Crystal record: Ta2Cr3Fe (R-3m)

The starting structure is a calculated one from the Alexandria database (agm005845388).

We optimised the atoms and lattice with plane-wave r2SCAN in VASP, keeping the symmetry. For comparison we relaxed it with PBEsol (Quantum ESPRESSO) and the machine-learned potential PET-OMat-S.

Computing times, on virtual CPUs of a shared Intel Xeon server
Method | k-points | One run
r2SCAN (VASP) | 10×10×10 | not given
r2SCAN (GPAW) | 10×10×10 | 6.4 min on 8 CPUs
PBEsol (Quantum ESPRESSO) | 10×10×10 | not given
LAK (VASP) | 10×10×10 | not given
PET-OMat-S | n/a | under 1 s on 1 CPU
One run is the wall time to compute the 6-atom cell from scratch, at fixed geometry with those k-points, plus any analysis of its bands, orbitals and charges, which differs between methods.

r2SCAN tends to overstate a metal's moments. The density of states is a broadened average over interpolated bands, and can be 20% or more from the value at the Fermi level itself. Bulk Ta2Cr3Fe was computed with parallel spins. At its relaxed geometry under PBEsol, the lower of two antiparallel starts ends within 15 meV per magnetic atom, so the true order is left open. That test may not hold for r2SCAN, which finds much larger moments.

The crystal is trigonal (R-3m). Its primitive cell in POSCAR format:
Ta2Cr3Fe
1.0
2.3972 1.384 4.0861
-2.3972 1.384 4.0861
0 -2.768 4.0861
Cr Fe Ta
3 1 2
Direct
0 0 0.5
0.5 0 0
0 0.5 0
0 0 0
0.3772 0.3772 0.3772
0.6228 0.6228 0.6228

Property | r2SCAN | PBEsol | PET-OMat-S
Formation energy (eV/atom) | 0.055 | −0.128 | −0.120
Spin moment per atom (μB) | 0.56 | 0.26 | n/a
Volume per atom (Å³) | 13.56 | 13.16 | 13.59
Bulk modulus (GPa) | n/a | n/a | 226
Density of states at E_F (states/eV per atom) | 0.72 | 1.35 | n/a

It has no band gap in r2SCAN. r2SCAN-L in the program VASP has no result, as it failed a test of convergence. RPA@PBEsol in the program VASP has no result, as its orbitals don't keep the cell's spin state.

At 0 K, PET-OMat-S finds no imaginary vibration in a supercell of 48 atoms. In r2SCAN it is unstable against its elements.